Crystal record: TaNiSi (R-3m)

The starting structure is that of NiSi2 (Fm-3m), with 1/2 of the Si replaced by Ta in one ordered arrangement.

Structure relaxed by r2SCAN in our DFT code. Also run on that structure: the hybrid HSE06 (our DFT code). Relaxed separately: PBEsol (our DFT code) and the machine-learned potential MACE-MPA-0.

Computing times, on virtual CPUs of a shared AMD EPYC server
Method | k-points | One run
r2SCAN (our DFT code) | 10×10×10 | 66 s on 1 CPU
r2SCAN (VASP) | 10×10×10 | not given
PBEsol (our DFT code) | 10×10×10 | 44 s on 1 CPU
MS-B86bl (VASP) | 10×10×10 | not given
r2SCAN+rVV10 (our DFT code) | 10×10×10 | 48 s on 1 CPU
HSE12s (our DFT code) | 10×10×10 | 62 s on 8 CPUs
HSE06 (our DFT code) | 10×10×10 | 50 s on 8 CPUs
MACE-MPA-0 | n/a | under 1 s on 1 CPU
One run is the wall time to compute the 6-atom cell from scratch, at fixed geometry with those k-points, plus any analysis of its bands, orbitals and charges, which differs between methods.

The properties listed below are for a state with no moment on Ni. HSE06 tends to make a metal's bands too wide and its moments too large, so a GGA is often nearer to measurement. The density of states is a broadened average over interpolated bands, and can be 20% or more from the value at the Fermi level itself.

The crystal is trigonal (R-3m). Its primitive cell in POSCAR format:
TaNiSi
1.0
1.9318 3.3459 0
-1.9318 3.3459 0
0 -2.2306 6.9668
Si Ni Ta
2 2 2
Direct
0.3729 0.3729 0.1186
0.6271 0.6271 0.8814
0.2617 0.2617 0.7852
0.7383 0.7383 0.2148
0.8781 0.8781 0.6344
0.1219 0.1219 0.3656

Property | Method and value
Formation energy (eV/atom) | r2SCAN gives −0.192, PBEsol gives −0.228, MACE-MPA-0 gives −0.131
Volume per atom (Å³) | r2SCAN gives 15.01, PBEsol gives 14.86, MACE-MPA-0 gives 15.34
Bulk modulus (GPa) | PBEsol gives 188, MACE-MPA-0 gives 172
Density of states at E_F (states/eV per atom) | r2SCAN gives 0.52, HSE06 gives 0.39, PBEsol gives 0.55
Shear modulus (GPa) | PBEsol gives 65, MACE-MPA-0 gives 27
Debye temperature from elasticity (K) | PBEsol gives 348, MACE-MPA-0 gives 226
Highest phonon at Γ (cm⁻¹) | PBEsol gives 351, MACE-MPA-0 gives 310

It has no band gap in r2SCAN, and the states at the Fermi level are mainly Ta d and Ni d. It has none in HSE12s or HSE06 either.

At 0 K, PBEsol finds no imaginary vibration at the zone centre.